Relaxed structures: CaFeSbO5

One point defect at a time was put into CaFeSbO5: Ca vacancy; Fe vacancy; Xe interstitial. The perfect cell has 32 atoms. Its lattice was held, and the atoms relaxed.

CaFeSbO5 (C2/c), spin-polarized, relaxed in r2SCAN:
{"group": "C2/c", "cell": {"a": 6.735, "b": 9.203, "c": 7.34, "beta": 113.7}, "sites": [["Ca", "4e", 0, 0.3319, 0.75], ["Fe", "4e", 0, 0.3166, 0.25], ["O", "4e", 0, 0.0782, 0.75], ["O", "8f", 0.1057, 0.1987, 0.1023], ["O", "8f", 0.1925, 0.4493, 0.4226], ["Sb", "4a", 0, 0, 0]]}

CaFeSbO5 (C2/c), spin-polarized, relaxed in PBEsol:
{"group": "C2/c", "cell": {"a": 6.711, "b": 9.196, "c": 7.339, "beta": 113.59}, "sites": [["Ca", "4e", 0, 0.3333, 0.75], ["Fe", "4e", 0, 0.3169, 0.25], ["O", "4e", 0, 0.0815, 0.75], ["O", "8f", 0.1076, 0.1995, 0.104], ["O", "8f", 0.1896, 0.4498, 0.4236], ["Sb", "4a", 0, 0, 0]]}

A neutral Ca vacancy in CaFeSbO5 (C2/c), 32-atom cell, spin-polarized, relaxed in r2SCAN:
31
Lattice="-6.7352 0 -0.0439 0.3736 -4.6016 6.7232 0.3736 4.6016 6.7232" pbc="T T T"
O -0.773 -0.726 1.628
O -3.311 -0.359 2.655
Sb -1.484 0.022 3.31
O -6.442 0.594 3.725
O -1.411 -1.903 3.87
O -4.449 2.771 4.067
Fe -2.246 -2.948 5.026
O -2.246 0.671 5.026
Fe -5.613 1.608 5.004
Ca -2.246 3.006 5.026
O -0.042 2.771 5.985
O -1.534 -4.168 6.149
O -3.08 -1.903 6.182
O -4.784 0.594 6.283
Sb -3.007 0.022 6.742
O -4.545 4.103 7.231
O -1.18 -0.359 7.397
O -2.568 1.88 7.443
O -6.021 -2.863 7.528
Ca -3.792 -3.036 8.37
Fe -0.383 -1.675 8.375
O -3.718 -0.726 8.424
Ca -0.326 1.566 8.405
Fe -3.735 2.927 8.4
O -4.831 1.739 9.203
O -1.55 -2.721 9.333
O 0.428 -0.499 9.544
Sb -4.488 -0.01 10.094
O -2.583 0.434 10.626
O -5.24 0.731 11.727
Sb 0.744 -0.01 13.404

A neutral Ca vacancy in CaFeSbO5 (C2/c), 32-atom cell, spin-polarized, relaxed in PBEsol:
31
Lattice="-6.7112 0 -0.045 0.3733 -4.5978 6.7283 0.3733 4.5978 6.7283" pbc="T T T"
O -0.753 -0.752 1.631
O -3.314 -0.359 2.645
Sb -1.474 0.018 3.312
O -6.394 0.599 3.731
O -1.409 -1.916 3.871
O -4.431 2.762 4.084
Fe -2.237 -2.958 5.029
O -2.237 0.688 5.029
Fe -5.592 1.612 5.007
Ca -2.237 3.007 5.029
O -0.043 2.762 5.974
O -1.548 -4.181 6.161
O -3.064 -1.916 6.188
O -4.791 0.599 6.283
Sb -3 0.018 6.746
O -4.498 4.115 7.218
O -1.159 -0.359 7.414
O -2.559 1.886 7.449
O -6.003 -2.854 7.558
Ca -3.763 -3.043 8.353
Fe -0.378 -1.665 8.397
O -3.721 -0.752 8.427
Ca -0.337 1.555 8.434
Fe -3.723 2.933 8.39
O -4.809 1.744 9.184
O -1.542 -2.712 9.338
O 0.398 -0.483 9.569
Sb -4.471 -0.005 10.106
O -2.552 0.417 10.626
O -5.219 0.779 11.735
Sb 0.745 -0.005 13.409

A neutral Fe vacancy in CaFeSbO5 (C2/c), 32-atom cell, spin-polarized, relaxed in r2SCAN:
31
Lattice="-6.7352 0 -0.0439 0.3736 -4.6016 6.7232 0.3736 4.6016 6.7232" pbc="T T T"
O -4.879 -0.409 0.636
O -0.922 -0.764 1.521
Ca -4.6 1.39 2.432
O -2.01 1.838 2.729
O -3.324 -0.564 2.944
Sb -1.477 0.013 3.312
O -6.368 0.33 3.638
O -1.178 -1.839 4.233
Fe -2.246 -2.922 5.026
Ca -5.613 -1.345 5.004
O -2.246 0.685 5.026
Ca -2.246 2.98 5.026
O -3.313 -1.839 5.819
O 0.053 2.945 5.844
O -1.517 -4.075 6.062
O -4.858 0.33 6.37
Sb -6.274 -4.567 6.665
Sb -3.014 0.013 6.74
O -1.167 -0.564 7.108
O -2.481 1.838 7.323
O -6.042 -2.794 7.485
Ca 0.109 1.39 7.62
Fe -0.524 -1.691 8.424
Fe -3.593 2.91 8.351
O -3.569 -0.764 8.53
O -4.811 1.808 9.246
O 0.388 -0.409 9.416
Sb -4.579 0.034 10.066
O -2.6 0.527 10.713
O -4.171 -1.657 10.931
O -5.24 0.887 11.727

A neutral Fe vacancy in CaFeSbO5 (C2/c), 32-atom cell, spin-polarized, relaxed in PBEsol:
31
Lattice="-6.7112 0 -0.045 0.3733 -4.5978 6.7283 0.3733 4.5978 6.7283" pbc="T T T"
O -4.887 -0.388 0.709
O -0.975 -0.788 1.569
Ca -4.64 1.391 2.499
O -1.851 1.885 2.766
O -3.347 -0.517 2.961
Sb -1.422 0.011 3.335
O -6.285 0.295 3.672
O -1.154 -1.83 4.266
Fe -2.237 -2.914 5.029
Ca -5.592 -1.387 5.007
O -2.237 0.703 5.029
Ca -2.237 2.997 5.029
O -3.32 -1.83 5.793
O -0.068 2.914 5.896
O -1.565 -4.069 6.088
O -4.9 0.295 6.341
Sb -3.052 0.011 6.723
Sb -6.318 4.571 6.654
O -1.126 -0.517 7.097
O -2.623 1.885 7.292
O -6.12 -2.802 7.483
Ca 0.166 1.391 7.56
Fe -0.524 -1.641 8.395
Fe -3.576 2.957 8.392
O -3.499 -0.788 8.49
O 0.414 -0.388 9.35
O -4.692 1.796 9.259
Sb -4.493 -0.027 10.088
O -2.535 0.528 10.699
O -4.032 -1.684 10.891
O -5.219 0.857 11.735

A neutral Xe interstitial in CaFeSbO5 (C2/c), 32-atom cell, spin-polarized, relaxed in r2SCAN:
33
Lattice="-6.7352 0 -0.0439 0.3736 -4.6016 6.7232 0.3736 4.6016 6.7232" pbc="T T T"
Sb -0.016 0.006 0.059
O -0.558 -0.705 1.812
O -2.286 1.424 2.343
O -2.658 -1.652 2.929
Xe -4.887 -0.047 3.38
Sb -1.519 -0.047 3.401
O -0.381 1.559 3.874
O -4.491 2.887 4.315
O -0.753 -1.518 4.46
Fe -2.212 -2.771 4.716
O -2.479 0.612 4.991
Ca -2.261 3.017 5.132
Fe -5.719 1.816 5.155
O -3.468 -1.809 5.826
Ca -5.916 -1.495 5.912
O -1.459 -3.971 6.148
O -0.156 2.809 6.241
O -4.946 0.566 6.346
Sb -3.024 -0.099 6.743
O -4.455 3.943 7.136
O -2.511 1.7 7.285
O -1.207 -0.723 7.379
Ca -3.485 -3.2 7.57
O -5.934 -2.885 7.656
Fe -3.683 2.693 8.327
O -3.844 -0.891 8.368
Ca -0.406 1.491 8.395
Fe -0.454 -1.923 8.81
O -4.911 1.622 9.167
O 0.332 -0.47 9.695
Sb -4.514 -0.047 10.103
O -2.625 0.377 10.554
O -5.184 0.798 11.838

A neutral Xe interstitial in CaFeSbO5 (C2/c), 32-atom cell, spin-polarized, relaxed in PBEsol:
33
Lattice="-6.7112 0 -0.045 0.3733 -4.5978 6.7283 0.3733 4.5978 6.7283" pbc="T T T"
Sb -0.017 -0.001 0.059
O -0.556 -0.745 1.816
O -2.274 1.42 2.319
O -2.658 -1.679 2.953
Xe -4.869 -0.047 3.382
Sb -1.513 -0.047 3.404
O -0.369 1.586 3.854
O -4.466 2.876 4.329
O -0.754 -1.514 4.489
Fe -2.212 -2.767 4.705
O -2.47 0.652 4.992
Fe -5.696 1.796 5.145
Ca -2.253 3.034 5.151
O -3.461 -1.807 5.814
Ca -5.906 -1.488 5.942
O -1.466 -3.97 6.137
O -0.158 2.785 6.239
O -4.947 0.562 6.345
Sb -3.011 -0.092 6.748
O -4.418 3.943 7.145
O -2.497 1.72 7.297
O -1.188 -0.721 7.399
Ca -3.459 -3.203 7.549
O -5.905 -2.884 7.677
Fe -3.669 2.709 8.346
O -3.846 -0.911 8.365
Ca -0.402 1.471 8.385
Fe -0.443 -1.924 8.831
O -4.9 1.629 9.161
O 0.312 -0.46 9.709
Sb -4.496 -0.046 10.109
O -2.594 0.367 10.555
O -5.147 0.818 11.853
